Relaxed structures: TaRuCoGa

Films of TaRuCoGa with (110) faces were cut to different thicknesses. Each has the bulk's composition, and bare surfaces. The in-plane lattice was held at the bulk's, and all atoms relaxed.

The (110) surface of TaRuCoGa (F-43m), 4.3 Å film, spin-polarized, relaxed in PBEsol:
8
Lattice="6.0248 0 0 0 4.2602 0 0 0 15.1301" pbc="T T F"
Ga 5.965 2.13 6.357
Ru 1.457 0 6.534
Ta 3.068 2.13 6.611
Co 4.572 0 6.697
Co 1.559 2.13 8.433
Ta 0.056 0 8.519
Ru 4.47 2.13 8.596
Ga 2.952 0 8.773

The (110) surface of TaRuCoGa (F-43m), 4.3 Å film, spin-polarized, relaxed in r2SCAN (doubtful):
8
Lattice="6.0604 0 0 0 4.2854 0 0 0 15.1301" pbc="T T F"
Ga 6.004 2.143 6.372
Ru 1.459 0 6.532
Ta 3.1 2.143 6.602
Co 4.588 0 6.686
Co 1.558 2.143 8.444
Ta 0.07 0 8.528
Ru 4.489 2.143 8.598
Ga 2.974 0 8.758

The (110) surface of TaRuCoGa (F-43m), 6.4 Å film, spin-polarized, relaxed in PBEsol:
12
Lattice="6.0248 0 0 0 4.2602 0 0 0 17.2602" pbc="T T F"
Ga 5.974 2.13 6.315
Ta 3.017 2.13 6.549
Ru 1.476 0 6.578
Co 4.555 0 6.682
Ta 0.025 0 8.63
Ga 2.998 0 8.63
Co 1.574 2.13 8.63
Ru 4.519 2.13 8.63
Co 4.555 0 10.578
Ru 1.476 0 10.682
Ta 3.017 2.13 10.712
Ga 5.974 2.13 10.946

The (110) surface of TaRuCoGa (F-43m), 6.4 Å film, spin-polarized, relaxed in r2SCAN (doubtful):
12
Lattice="6.0604 0 0 0 4.2854 0 0 0 17.2602" pbc="T T F"
Ga 6.031 2.143 6.356
Ru 1.482 0 6.549
Ta 3.039 2.143 6.543
Co 4.58 0 6.613
Ta 0.039 0 8.63
Ga 3.015 0 8.63
Co 1.552 2.143 8.63
Ru 4.521 2.143 8.63
Co 4.58 0 10.648
Ru 1.482 0 10.711
Ta 3.039 2.143 10.717
Ga 6.031 2.143 10.905

The (110) surface of TaRuCoGa (F-43m), 8.5 Å film, spin-polarized, relaxed in PBEsol:
16
Lattice="6.0248 0 0 0 4.2602 0 0 0 19.3903" pbc="T T F"
Ga 5.958 2.13 6.297
Ru 1.454 0 6.575
Ta 3.02 2.13 6.571
Co 4.541 0 6.702
Ta 0.033 0 8.61
Ga 3.012 0 8.617
Co 1.536 2.13 8.619
Ru 4.545 2.13 8.63
Ru 1.532 0 10.76
Co 4.549 0 10.771
Ta 3.045 2.13 10.78
Ga 6.024 2.13 10.774
Co 1.529 2.13 12.689
Ta 0.008 0 12.819
Ru 4.467 2.13 12.815
Ga 2.946 0 13.093

The (110) surface of TaRuCoGa (F-43m), 8.5 Å film, spin-polarized, relaxed in r2SCAN (doubtful):
16
Lattice="6.0604 0 0 0 4.2854 0 0 0 19.3903" pbc="T T F"
Ga 6.023 2.143 6.345
Ru 1.464 0 6.54
Ta 3.027 2.143 6.55
Co 4.569 0 6.617
Ta 0.034 0 8.616
Ga 3.029 0 8.614
Co 1.545 2.143 8.605
Ru 4.551 2.143 8.607
Ru 1.521 0 10.783
Co 4.575 0 10.785
Ta 3.065 2.143 10.775
Ga 6.059 2.143 10.776
Ta 6.057 0 12.841
Co 1.539 2.143 12.774
Ru 4.494 2.143 12.85
Ga 2.993 0 13.045
